Relaxed structures: Mo2SeTe3

In Mo2SeTe3, one Se atom in 4 (site 1 of 2) was replaced by P, Cl or I. All runs used one cell of 24 atoms, in which the atoms and the lattice relaxed.

Mo2SeTe3 (P1), relaxed in r2SCAN+rVV10:
24
Lattice="-1.2321 -3.4813 5.8987 1.2319 -3.4796 -5.8977 14.3188 -1.7399 -0.0279" pbc="T T T"
Mo 11.68 -5.22 -4.727
Te 2.447 -3.479 -3.58
Te 9.491 -5.221 -3.103
Te 5.962 -3.479 -2.836
Te 13.019 -5.221 -2.36
Mo 11.042 -6.961 -1.711
Mo 11.042 -3.48 -1.712
Mo 3.786 -3.48 -1.21
Se 2.029 -5.22 -0.592
Se 2.029 -1.739 -0.592
Se 9.083 -6.961 -0.101
Se 9.083 -3.481 -0.101
Te 5.416 -5.22 0.102
Te 5.416 -1.74 0.101
Te 12.457 -6.961 0.6
Te 12.457 -3.481 0.6
Mo 10.448 -5.221 1.171
Mo 3.196 -5.221 1.662
Mo 3.196 -1.74 1.662
Te 1.215 -3.48 2.318
Te 8.259 -5.222 2.795
Te 4.73 -3.48 3.062
Te 11.787 -5.222 3.538
Mo 2.554 -3.481 4.689

Mo2SeTe3 (P1), relaxed in rVV10:
24
Lattice="-1.2505 -3.5376 5.9918 1.2502 -3.5358 -5.9908 14.3566 -1.7677 -0.0649" pbc="T T T"
Mo 11.722 -5.304 -4.831
Te 2.439 -3.536 -3.645
Te 9.499 -5.304 -3.179
Te 6.009 -3.536 -2.888
Te 13.085 -5.304 -2.424
Mo 11.075 -7.073 -1.766
Mo 11.075 -3.536 -1.766
Mo 3.797 -3.536 -1.235
Se 2.009 -5.305 -0.61
Se 2.009 -1.768 -0.611
Se 9.081 -7.073 -0.131
Se 9.081 -3.536 -0.131
Te 5.458 -5.305 0.094
Te 5.458 -1.768 0.094
Te 12.514 -7.073 0.581
Te 12.515 -3.536 0.58
Mo 10.472 -5.305 1.161
Mo 3.2 -5.305 1.678
Mo 3.2 -1.769 1.678
Te 1.188 -3.537 2.346
Te 8.249 -5.305 2.812
Te 4.758 -3.537 3.103
Te 11.835 -5.305 3.567
Mo 2.547 -3.537 4.756

P substituting for Se (site 1 of 2) in Mo2SeTe3 (P1), 1 in 4, relaxed in r2SCAN+rVV10:
24
Lattice="-1.2258 -3.4912 5.909 1.2239 -3.4889 -5.908 14.1124 -1.7413 -0.0504" pbc="T T T"
Mo 11.456 -5.254 -4.778
Te 2.429 -3.487 -3.588
Te 9.291 -5.225 -3.127
Te 5.932 -3.49 -2.843
Te 12.793 -5.243 -2.39
Mo 10.814 -6.978 -1.738
Mo 10.818 -3.487 -1.713
Mo 3.763 -3.49 -1.213
Se 2.014 -5.237 -0.592
Se 2.015 -1.741 -0.593
Se 8.883 -6.974 -0.106
P 9.086 -3.485 -0.071
Te 5.401 -5.227 0.091
Te 5.401 -1.753 0.091
Te 12.246 -6.977 0.563
Te 12.281 -3.488 0.578
Mo 10.232 -5.207 1.134
Mo 3.185 -5.237 1.66
Mo 3.184 -1.744 1.66
Te 1.208 -3.491 2.325
Te 8.065 -5.237 2.78
Te 4.709 -3.49 3.058
Te 11.57 -5.225 3.52
Mo 2.55 -3.491 4.699

P substituting for Se (site 1 of 2) in Mo2SeTe3 (P1), 1 in 4, relaxed in rVV10:
24
Lattice="-1.2374 -3.5472 6.0035 1.2367 -3.5447 -6.0022 14.1734 -1.7717 -0.0677" pbc="T T T"
Mo 11.521 -5.343 -4.867
Te 2.411 -3.544 -3.649
Te 9.325 -5.311 -3.185
Te 5.971 -3.546 -2.895
Te 12.884 -5.328 -2.439
Mo 10.873 -7.092 -1.775
Mo 10.875 -3.544 -1.747
Mo 3.768 -3.547 -1.237
Se 1.988 -5.322 -0.607
Se 1.989 -1.77 -0.608
Se 8.911 -7.087 -0.116
P 9.125 -3.543 -0.08
Te 5.439 -5.311 0.085
Te 5.438 -1.782 0.085
Te 12.332 -7.09 0.56
Te 12.371 -3.546 0.575
Mo 10.285 -5.289 1.139
Mo 3.187 -5.322 1.679
Mo 3.185 -1.772 1.679
Te 1.18 -3.548 2.358
Te 8.087 -5.323 2.817
Te 4.735 -3.546 3.099
Te 11.649 -5.311 3.565
Mo 2.543 -3.547 4.77

Cl substituting for Se (site 1 of 2) in Mo2SeTe3 (P1), 1 in 4, spin-polarized, relaxed in r2SCAN+rVV10:
24
Lattice="-1.2203 -3.4952 5.9026 1.2171 -3.4936 -5.9023 14.306 -1.7405 0.0019" pbc="T T T"
Mo 11.661 -5.101 -4.77
Te 2.442 -3.494 -3.565
Te 9.497 -5.235 -3.084
Te 5.953 -3.493 -2.829
Te 12.961 -5.227 -2.36
Mo 11.007 -3.488 -1.684
Mo 11.004 -6.985 -1.626
Mo 3.783 -3.491 -1.196
Se 2.033 -5.241 -0.577
Se 2.031 -1.743 -0.576
Se 8.965 -6.983 -0.137
Cl 9.153 -3.489 -0.025
Te 5.412 -5.238 0.111
Te 5.416 -1.749 0.11
Te 12.521 -6.984 0.622
Te 12.402 -3.49 0.65
Mo 10.442 -5.37 1.133
Mo 3.197 -5.241 1.678
Mo 3.201 -1.746 1.677
Te 1.225 -3.49 2.34
Te 8.277 -5.237 2.817
Te 4.737 -3.494 3.069
Te 11.743 -5.249 3.542
Mo 2.571 -3.495 4.707

Cl substituting for Se (site 1 of 2) in Mo2SeTe3 (P1), 1 in 4, spin-polarized, relaxed in rVV10 (doubtful):
24
Lattice="-1.2448 -3.5328 5.9912 1.2429 -3.5295 -5.9896 14.3181 -1.7616 -0.0563" pbc="T T T"
Mo 11.69 -5.246 -4.898
Te 2.429 -3.529 -3.633
Te 9.487 -5.289 -3.18
Te 5.997 -3.529 -2.878
Te 13.016 -5.272 -2.447
Mo 11.029 -7.055 -1.713
Mo 11.019 -3.531 -1.7
Mo 3.787 -3.529 -1.222
Se 1.997 -5.296 -0.599
Se 1.998 -1.763 -0.599
Se 8.991 -7.059 -0.161
Cl 9.074 -3.531 -0.093
Te 5.454 -5.294 0.103
Te 5.455 -1.766 0.103
Te 12.519 -7.059 0.592
Te 12.504 -3.53 0.609
Mo 10.447 -5.341 1.094
Mo 3.196 -5.296 1.685
Mo 3.197 -1.766 1.684
Te 1.185 -3.53 2.36
Te 8.246 -5.298 2.813
Te 4.757 -3.531 3.11
Te 11.771 -5.314 3.545
Mo 2.548 -3.532 4.768

I substituting for Se (site 1 of 2) in Mo2SeTe3 (P1), 1 in 4, relaxed in r2SCAN+rVV10:
24
Lattice="-1.2405 -3.5 5.9306 1.2411 -3.5034 -5.9325 14.3735 -1.7521 -0.0388" pbc="T T T"
Mo 11.761 -5.084 -4.791
Te 2.462 -3.507 -3.589
Te 9.592 -5.263 -3.122
Te 5.964 -3.502 -2.854
Te 13.088 -5.261 -2.394
Mo 11.131 -3.508 -1.779
Mo 11.101 -6.994 -1.627
Mo 3.796 -3.499 -1.209
Se 2.043 -5.252 -0.59
Se 2.038 -1.751 -0.588
Se 9.037 -7.012 -0.164
I 8.959 -3.499 -0.129
Te 5.407 -5.256 0.109
Te 5.411 -1.748 0.109
Te 12.64 -7.013 0.602
Te 12.432 -3.501 0.603
Mo 10.53 -5.433 1.108
Mo 3.192 -5.251 1.678
Mo 3.197 -1.751 1.675
Te 1.22 -3.497 2.341
Te 8.372 -5.239 2.801
Te 4.726 -3.502 3.079
Te 11.835 -5.24 3.523
Mo 2.555 -3.503 4.72

I substituting for Se (site 1 of 2) in Mo2SeTe3 (P1), 1 in 4, relaxed in rVV10:
24
Lattice="-1.2548 -3.5521 6.0244 1.256 -3.5564 -6.0266 14.4225 -1.7798 -0.0645" pbc="T T T"
Mo 11.813 -5.151 -4.894
Te 2.453 -3.562 -3.648
Te 9.609 -5.345 -3.192
Te 6.011 -3.555 -2.904
Te 13.163 -5.344 -2.454
Mo 11.176 -3.562 -1.831
Mo 11.14 -7.101 -1.657
Mo 3.808 -3.552 -1.23
Se 2.024 -5.331 -0.602
Se 2.017 -1.778 -0.602
Se 9.027 -7.118 -0.189
I 8.971 -3.552 -0.153
Te 5.45 -5.336 0.106
Te 5.454 -1.773 0.105
Te 12.723 -7.119 0.592
Te 12.499 -3.553 0.587
Mo 10.568 -5.525 1.098
Mo 3.198 -5.33 1.699
Mo 3.205 -1.778 1.696
Te 1.195 -3.549 2.375
Te 8.374 -5.318 2.825
Te 4.76 -3.555 3.124
Te 11.896 -5.317 3.558
Mo 2.552 -3.555 4.792
